DyAl2 (P6/mmm)

DyAl2 was built from DyB2 (P6/mmm) by replacing B by Al.

How was it computed?
Structure relaxed by PBEsol in the program VASP. Relaxed separately: the machine-learned potential PET-OMat-S and r2SCAN+rVV10 (VASP).

Computing times, on virtual CPUs of a shared Intel Xeon server
Method | k-points | One run
PBEsol (VASP) | 11×11×8 | 2.6 min on 2 CPUs
r2SCAN+rVV10 (VASP) | 11×11×8 | 6.3 min on 4 CPUs
PET-OMat-S | n/a | under 1 s on 1 CPU
One run is the wall time to compute the 3-atom cell from scratch, at fixed geometry with those k-points, plus any analysis of its bands, orbitals and charges, which differs between methods.

The cell's proportions changed by 59% as it relaxed. PBEsol: Without U the 4f levels lie too near the Fermi level. r2SCAN+rVV10: Without U the 4f levels lie too near the Fermi level. Bulk DyAl2 was computed with parallel spins. At its relaxed geometry under PBEsol, the lower of two antiparallel starts ends within 15 meV per magnetic atom, so the true order is left open.

What does the calculation predict?
Formation energy (eV/atom): PBEsol gives −0.484, PET-OMat-S gives −0.485, r2SCAN+rVV10 gives −0.488
Spin moment per atom (μB): PBEsol gives 1.62, r2SCAN+rVV10 gives 1.62
Volume per atom (Å³): PBEsol gives 20.36, PET-OMat-S gives 20.88, r2SCAN+rVV10 gives 20.73
Bulk modulus (GPa): PET-OMat-S gives 74

It has no band gap in PBEsol, and the states at the Fermi level are mainly Dy f. All-electron WC in the program Elk has no result, as it failed a test of convergence.

What has been measured?
A sample of this composition has been made, with a cell that fits Fd-3m (Pathak et al., 2018).

What is known of its stability?
At 0 K, PET-OMat-S finds no imaginary vibration in a supercell of 48 atoms.

Where are the atoms?
data_DyAl2
_symmetry_space_group_name_H-M 'P6/mmm'
_symmetry_Int_Tables_number 191
_cell_length_a 4.563
_cell_length_b 4.563
_cell_length_c 3.387
_cell_angle_alpha 90
_cell_angle_beta 90
_cell_angle_gamma 120
loop_
_atom_site_label
_atom_site_fract_x
_atom_site_fract_y
_atom_site_fract_z
Al1 0.3333 0.6667 0.5
Dy1 0 0 0